Relaxed structures: Y2ScInN4

In Y2ScInN4, every In atom was replaced by Al or Ga. Each began in the structure of Y2ScInN4, and the atoms and the lattice relaxed within its symmetry.

Y2ScAlN4 (Cm), relaxed in r2SCAN:
{"group": "Cm", "cell": {"a": 10.772, "b": 3.226, "c": 5.827, "beta": 97.23}, "sites": [["Al", "2a", 0.2338, 0, 0.7061], ["N", "2a", 0.1256, 0, 0.4063], ["N", "2a", 0.1383, 0.5, 0.8535], ["N", "2a", 0.3637, 0.5, 0.6372], ["N", "2a", 0.3924, 0, 0.1667], ["Sc", "2a", 0.4971, 0, 0.4989], ["Y", "2a", 0.2514, 0.5, 0.2474], ["Y", "2a", 0.4977, 0.5, 0.9838]]}

Y2ScAlN4 (Cm), relaxed in PBEsol:
{"group": "Cm", "cell": {"a": 10.711, "b": 3.213, "c": 5.772, "beta": 97.37}, "sites": [["Al", "2a", 0.2354, 0, 0.7092], ["N", "2a", 0.1247, 0, 0.4042], ["N", "2a", 0.1378, 0.5, 0.8543], ["N", "2a", 0.3643, 0.5, 0.6367], ["N", "2a", 0.3913, 0, 0.1648], ["Sc", "2a", 0.4968, 0, 0.4987], ["Y", "2a", 0.251, 0.5, 0.2474], ["Y", "2a", 0.4986, 0.5, 0.9847]]}

Y2ScGaN4 (Cm), held on the lattice of Y2ScInN4, relaxed in r2SCAN:
{"group": "Cm", "cell": {"a": 11.094, "b": 3.362, "c": 5.815, "beta": 99.31}, "sites": [["Ga", "2a", 0.2217, 0, 0.7172], ["N", "2a", 0.1264, 0, 0.3926], ["N", "2a", 0.1375, 0.5, 0.8538], ["N", "2a", 0.383, 0.5, 0.6227], ["N", "2a", 0.3898, 0, 0.1584], ["Sc", "2a", 0.4949, 0, 0.5013], ["Y", "2a", 0.2535, 0.5, 0.2604], ["Y", "2a", 0.4931, 0.5, 0.9936]]}

Y2ScGaN4 (Cm), held on the lattice of Y2ScInN4, relaxed in PBEsol:
{"group": "Cm", "cell": {"a": 11.023, "b": 3.344, "c": 5.773, "beta": 99.2}, "sites": [["Ga", "2a", 0.2269, 0, 0.717], ["N", "2a", 0.1248, 0, 0.3908], ["N", "2a", 0.1356, 0.5, 0.855], ["N", "2a", 0.3796, 0.5, 0.6249], ["N", "2a", 0.3893, 0, 0.1594], ["Sc", "2a", 0.4956, 0, 0.5012], ["Y", "2a", 0.2529, 0.5, 0.2576], ["Y", "2a", 0.4952, 0.5, 0.9941]]}
